Computed properties of Al2B4N5P (R3)

This crystal was derived from Al2B4N5As (R3; itself made from BN by substitution) by replacing As by P.

We optimised the atoms and lattice with plane-wave r2SCAN in VASP, keeping the symmetry. We then ran the hybrid HSE06 (VASP) on the result. For comparison we relaxed it with PBEsol (VASP).

Computing times, on virtual CPUs of a shared Intel Xeon server
Method | k-points | One run
r2SCAN (VASP) | 6×6×6 | 2.8 min on 1 CPU
PBEsol (VASP) | 6×6×6 | 62 s on 1 CPU
MS2 (VASP) | 6×6×6 | 4.9 min on 1 CPU
B3PW91 (VASP) | 3×3×3 | 2.7 min on 2 CPUs
HSE06 (VASP) | 3×3×3 | 2.8 min on 2 CPUs
One run is the wall time to compute the 12-atom cell from scratch, at fixed geometry with those k-points, plus any analysis of its bands, orbitals and charges, which differs between methods.

The formation energy's elemental references include orthorhombic P. The thermal expansion is from quasi-harmonic theory to first order, for the perfect crystal. Against 74 measured crystals, r2SCAN's mean coefficient was typically 10% off, and one time in ten 30% or more. PBEsol's was no worse, at 9% and 21%. The phonons were computed in supercells, with k-meshes of their own. The learned potential's expansion is only a rough guide: typically 10% off PBEsol's, and at times a third or more.

Property | Method and value
Band gap (eV) | r2SCAN gives 3.92, HSE06 gives 4.60, PBEsol gives 3.29
Formation energy (eV/atom) | r2SCAN gives −0.944, PBEsol gives −0.901
Volume per atom (Å³) | r2SCAN gives 8.81, PBEsol gives 8.78
Mean linear thermal expansion coefficient at 300 K (10⁻⁶/K) | r2SCAN gives 3.32, PBEsol gives 3.15

In r2SCAN the gap is indirect; the valence edge is mainly N p and P p.

At 0 K, r2SCAN finds no imaginary vibration at the zone centre.

data_Al2B4N5P
_symmetry_space_group_name_H-M 'R3'
_symmetry_Int_Tables_number 146
_cell_length_a 4.948
_cell_length_b 4.948
_cell_length_c 14.95
_cell_angle_alpha 90
_cell_angle_beta 90
_cell_angle_gamma 120
loop_
_atom_site_label
_atom_site_fract_x
_atom_site_fract_y
_atom_site_fract_z
B1 0.0346 0.3373 0.1586
B2 0 0 0.3683
N1 0 0 0.5296
N2 0.0323 0.385 0.0472
N3 0 0 0.1715
Al1 0 0 0.6606
Al2 0 0 0.0297
P1 0 0 0.8728